CaSnS2 (Cmmm)

This crystal was derived from BaSnS2 (P21/c) by replacing Ba by Ca.

r2SCAN: meta-GGA DFT (our DFT code), gave the structure
PBEsol: plane-wave DFT (our DFT code), relaxed for itself
PET-OMat-S: machine-learned potential, relaxed for itself

Computing times, on virtual CPUs of a shared Intel Xeon (Granite Rapids) server
Method | k-points | One run
r2SCAN (our DFT code) | 5×2×5 | 98 s on 2 CPUs
r2SCAN (GPAW) | 5×2×5 | not given
PBEsol (our DFT code) | 5×2×5 | 49 s on 1 CPU
PET-OMat-S | n/a | under 1 s on 1 CPU
One run is the wall time to compute the 16-atom cell from scratch, at fixed geometry with those k-points, plus any analysis of its bands, orbitals and charges, which differs between methods.

An atom moved by 1.0 Å as the cell relaxed, so its bonds may not be those that it was built with. The relaxed crystal lies within 0.1 Å of the higher symmetry P4/mmm. In a test of crystals so near a higher symmetry, about one in twenty had stopped over 1 meV per atom short of its minimum. The formation energy's elemental references include the S8 molecule. A review of the runs doubts the band gap and volume per atom from r2SCAN (our DFT code), PBEsol (GPAW) and PET-OMat-S, as the cell's symmetry or starting geometry may have kept it from a lower structure.

data_CaSnS2
_symmetry_space_group_name_H-M 'Cmmm'
_symmetry_Int_Tables_number 65
_cell_length_a 5.75
_cell_length_b 5.778
_cell_length_c 5.754
_cell_angle_alpha 90
_cell_angle_beta 90
_cell_angle_gamma 90
loop_
_atom_site_label
_atom_site_fract_x
_atom_site_fract_y
_atom_site_fract_z
S1 0 0.5 0.5
S2 0 0 0
Sn1 0 0 0.5
Ca1 0 0.5 0

Ca has 6 S at 2.87 to 2.89 Å; Sn has 6 S at 2.87 to 2.89 Å.

Property | r2SCAN | PBEsol | PET-OMat-S
Formation energy (eV/atom) | −1.445 | −1.347 | −1.281
Volume per atom (Å³) | 23.89 | 23.12 | 24.32
Bulk modulus (GPa) | n/a | 61 | 55
Shear modulus (GPa) | n/a | 33 | 31
Debye temperature from elasticity (K) | n/a | 335 | 324

It has no band gap in r2SCAN.

At 0 K, PBEsol finds no imaginary vibration at the zone centre, though PET-OMat-S finds it unstable, with imaginary vibration at the zone centre (down to 63i cm⁻¹).